Relaxed structures: La3Ir

Films of La3Ir with (100) faces were cut to different thicknesses. Each has the bulk's composition, and bare surfaces. The in-plane lattice was held at the bulk's, and all atoms relaxed.

La3Ir (Pnma), relaxed in r2SCAN:
{"group": "Pnma", "cell": {"a": 7.366, "b": 10.215, "c": 6.698}, "sites": [["Ir", "4c", 0.124, 0.75, 0.4334], ["La", "4c", 0.0445, 0.25, 0.147], ["La", "8d", 0.1629, 0.0681, 0.6756]]}

La3Ir (Pnma), relaxed in PBEsol:
{"group": "Pnma", "cell": {"a": 7.302, "b": 9.979, "c": 6.496}, "sites": [["Ir", "4c", 0.1248, 0.75, 0.4291], ["La", "4c", 0.0375, 0.25, 0.1458], ["La", "8d", 0.1687, 0.0659, 0.6683]]}

La3Ir (Pnma), relaxed in r2SCAN+D3(BJ):
{"group": "Pnma", "cell": {"a": 7.323, "b": 10.082, "c": 6.634}, "sites": [["Ir", "4c", 0.1244, 0.75, 0.4314], ["La", "4c", 0.0409, 0.25, 0.1433], ["La", "8d", 0.164, 0.0658, 0.673]]}

The (100) surface of La3Ir (Pnma), 3.7 Å film, relaxed in r2SCAN:
8
Lattice="10.2103 0 0 0 6.7022 0 0 0 16.1031" pbc="T T F"
La 7.658 4.553 6.096
La 0.068 1.002 7.296
La 5.037 1.002 7.296
Ir 7.658 2.904 7.927
Ir 2.553 6.255 8.177
La 5.173 4.353 8.807
La 10.142 4.353 8.807
La 2.553 1.202 10.007

The (100) surface of La3Ir (Pnma), 3.7 Å film, relaxed in PBEsol:
8
Lattice="9.9793 0 0 0 6.4956 0 0 0 16.1031" pbc="T T F"
La 7.484 4.407 6.164
La 0.027 0.998 7.257
La 4.962 0.998 7.257
Ir 7.484 2.767 8.022
Ir 2.495 6.015 8.081
La 5.017 4.245 8.846
La 9.952 4.245 8.846
La 2.495 1.159 9.939

The (100) surface of La3Ir (Pnma), 3.7 Å film, relaxed in r2SCAN+D3(BJ):
8
Lattice="10.0809 0 0 0 6.6362 0 0 0 16.1031" pbc="T T F"
La 7.561 4.499 6.089
La 0.07 1.005 7.266
La 4.971 1.005 7.266
Ir 7.561 2.858 7.944
Ir 2.52 6.176 8.159
La 5.11 4.323 8.837
La 10.011 4.323 8.837
La 2.52 1.181 10.014

The (100) surface of La3Ir (Pnma), 7.3 Å film, relaxed in r2SCAN:
16
Lattice="10.2103 0 0 0 6.7022 0 0 0 19.7539" pbc="T T F"
La 7.658 4.14 6.578
La 5.318 0.997 7.39
La 9.997 0.997 7.39
Ir 2.553 6.514 7.63
Ir 7.658 2.558 8.61
La 0.797 4.549 8.799
La 4.308 4.549 8.799
La 7.658 5.726 9.694
La 2.553 0.976 10.06
La 5.903 2.153 10.955
La 9.413 2.153 10.955
Ir 2.553 4.144 11.144
Ir 7.658 0.188 12.123
La 0.213 5.705 12.364
La 4.892 5.705 12.364
La 2.553 2.562 13.176

The (100) surface of La3Ir (Pnma), 7.3 Å film, relaxed in PBEsol:
16
Lattice="9.9793 0 0 0 6.4956 0 0 0 19.7539" pbc="T T F"
La 7.484 4.065 6.577
La 5.196 0.988 7.432
La 9.773 0.988 7.432
Ir 2.495 6.322 7.63
Ir 7.484 2.501 8.638
La 0.753 4.354 8.774
La 4.236 4.354 8.774
La 7.484 5.561 9.689
La 2.495 0.935 10.065
La 5.743 2.142 10.98
La 9.226 2.142 10.98
Ir 2.495 3.995 11.116
Ir 7.484 0.174 12.124
La 0.206 5.507 12.322
La 4.783 5.507 12.322
La 2.495 2.431 13.177

The (100) surface of La3Ir (Pnma), 7.3 Å film, relaxed in r2SCAN+D3(BJ):
16
Lattice="10.0809 0 0 0 6.6362 0 0 0 19.7539" pbc="T T F"
La 7.561 4.12 6.552
La 5.228 0.997 7.377
La 9.893 0.997 7.377
Ir 2.52 6.457 7.623
Ir 7.561 2.564 8.602
La 0.77 4.479 8.792
La 4.271 4.479 8.792
La 7.561 5.688 9.672
La 2.52 0.948 10.082
La 5.81 2.157 10.962
La 9.311 2.157 10.962
Ir 2.52 4.072 11.152
Ir 7.561 0.179 12.131
La 0.187 5.639 12.377
La 4.853 5.639 12.377
La 2.52 2.516 13.202

The (100) surface of La3Ir (Pnma), 11.0 Å film, relaxed in r2SCAN:
24
Lattice="10.2103 0 0 0 6.7022 0 0 0 23.4047" pbc="T T F"
La 7.658 4.25 6.652
La 5.488 1.047 7.425
La 9.828 1.047 7.425
Ir 2.553 6.475 7.518
Ir 7.658 2.687 8.738
La 0.785 4.583 8.714
La 4.32 4.583 8.714
La 2.553 0.949 9.875
La 7.658 5.75 9.985
La 5.78 2.122 10.934
La 9.535 2.122 10.934
Ir 2.553 4.006 10.907
Ir 7.658 0.655 12.498
La 0.675 5.473 12.471
La 4.43 5.473 12.471
La 2.553 2.399 13.419
La 7.658 4.3 13.53
La 5.89 1.232 14.691
La 9.425 1.232 14.691
Ir 2.553 6.038 14.667
Ir 7.658 3.123 15.887
La 0.383 4.398 15.979
La 4.723 4.398 15.979
La 2.553 0.899 16.753

The (100) surface of La3Ir (Pnma), 11.0 Å film, relaxed in PBEsol:
24
Lattice="9.9793 0 0 0 6.4956 0 0 0 23.4047" pbc="T T F"
La 7.484 4.149 6.68
La 5.35 1.009 7.466
La 9.618 1.009 7.466
Ir 2.495 6.261 7.53
La 0.744 4.372 8.714
La 4.246 4.372 8.714
Ir 7.484 2.59 8.778
La 2.495 0.926 9.882
La 7.484 5.586 9.981
Ir 2.495 3.839 10.924
La 5.614 2.143 11
La 9.355 2.143 11
La 0.624 5.391 12.405
La 4.365 5.391 12.405
Ir 7.484 0.591 12.48
La 2.495 2.338 13.424
La 7.484 4.174 13.523
Ir 2.495 5.838 14.626
La 5.734 1.125 14.69
La 9.235 1.125 14.69
Ir 7.484 3.014 15.875
La 0.361 4.256 15.938
La 4.629 4.256 15.938
La 2.495 0.902 16.725

The (100) surface of La3Ir (Pnma), 11.0 Å film, relaxed in r2SCAN+D3(BJ):
24
Lattice="10.0809 0 0 0 6.6362 0 0 0 23.4047" pbc="T T F"
La 7.561 4.221 6.633
La 5.396 1.038 7.42
La 9.726 1.038 7.42
Ir 2.52 6.41 7.513
Ir 7.561 2.683 8.737
La 0.756 4.515 8.714
La 4.284 4.515 8.714
La 2.52 0.929 9.89
La 7.561 5.7 9.97
La 5.688 2.116 10.946
La 9.434 2.116 10.946
Ir 2.52 3.949 10.915
Ir 7.561 0.63 12.49
La 0.647 5.434 12.459
La 4.393 5.434 12.459
La 2.52 2.382 13.435
La 7.561 4.247 13.515
La 5.797 1.197 14.69
La 9.325 1.197 14.69
Ir 2.52 6.001 14.668
Ir 7.561 3.092 15.891
La 0.355 4.356 15.985
La 4.685 4.356 15.985
La 2.52 0.903 16.772
